Ni3Ta2O8 (P-1)

The starting structure is that of Cu3Nb2O8 (P-1), with Cu replaced by Ni, and Nb replaced by Ta.

VASP relaxed the atoms and the lattice in PBE+U, with PBE PAW potentials (O, Ni_pv, Ta_pv), a 520 eV cutoff, Gaussian smearing of 0.05 eV, U = 6.2 eV on Ni d and 5×5×4 k-points along the computed cell's own vectors. r2SCAN was run once at that geometry, with no U, from the same starting spins. The spins are collinear and spin–orbit coupling is left out, so no moment has an orbital part. An atom's moment is the part within a sphere round it, so the atoms' moments needn't add up to the cell's. In a test, such moments on V to Ni lay typically 0.2 to 0.4 μB from measured ordered moments. In a test, a search of spin orders like the one below ended with antiparallel spins for three in four known antiferromagnets, and with parallel ones for seven in eight ferromagnets.

Computing times, on virtual CPUs of a shared Intel Xeon server
Method | k-points | Work | Runs | Total CPU time
PBE+U (VASP) | 5×5×4 | 1 cell of 13 atoms, relaxed | 6 | 4.8 h
r2SCAN (VASP) | 5×5×4 | 1 cell of 13 atoms, fixed geometry | 1 | 29 min
A total includes any relaxation, mostly from another method's geometry, and further runs for band edges, spin states, other properties or references, whose cells and meshes can differ.

The PBE+U formation energy is against the pure elements, each relaxed by the same method but with no U on Ni. It includes the fitted corrections of Wang et al. (2021) that the Materials Project uses: −0.687 eV for each O and −2.541 eV for each Ni. In a test on known compounds, such values lay typically 0.05 eV per atom from measured enthalpies, and over 0.18 in one case of ten. It doesn't show whether the crystal is stable against other compounds.

The crystal is triclinic, P-1 (No. 2), with a = 5.106 Å, b = 5.708 Å, c = 5.928 Å, α = 107.8°, β = 91.9°, γ = 116.2°. These and the sites are of the conventional cell, and the computed one has 13 atoms.

Element | Site | Position | Spin moment in PBE+U (μB) | Spin moment in r2SCAN (μB)
O | 2i | 0.4607, 0.2318, 0.0814 | 0.08 | 0.14
O | 2i | 0.0241, 0.7606, 0.1846 | 0.04 | 0.07
O | 2i | 0.0626, 0.7345, 0.6691 | 0.05 | 0.08
O | 2i | 0.4667, 0.2688, 0.5527 | 0.05 | 0.07
Ni | 1a | 0, 0, 0 | 1.80 | 1.69
Ni | 2i | 0.5251, 0.0456, 0.7537 | 1.78 | 1.67
Ta | 2i | 0.2252, 0.4499, 0.6553 | 0.06 | 0.06

Property | Method and value
Net spin moment of the 13-atom cell | PBE+U gives 6.00 μB, r2SCAN gives 6.00 μB
Formation energy | PBE+U gives −2.391 eV/atom
Volume | PBE+U gives 11.13 Å³ per atom

In PBE+U the state given has parallel spins, and a gap at the computed k-points. Its spins started with sizes of 3 μB on Ni. The crystal was first relaxed from a start with parallel spins, and two other patterns of signs were then tried at that geometry. The first state is the one given. The nearest other had antiparallel spins that cancel, and lay within 1 meV per atom of Ni of it, above or below. So small a difference leaves the true order open. The relaxation kept the symmetry of the atoms and their starting spins. Any distortions of under 0.02 Å were then averaged out.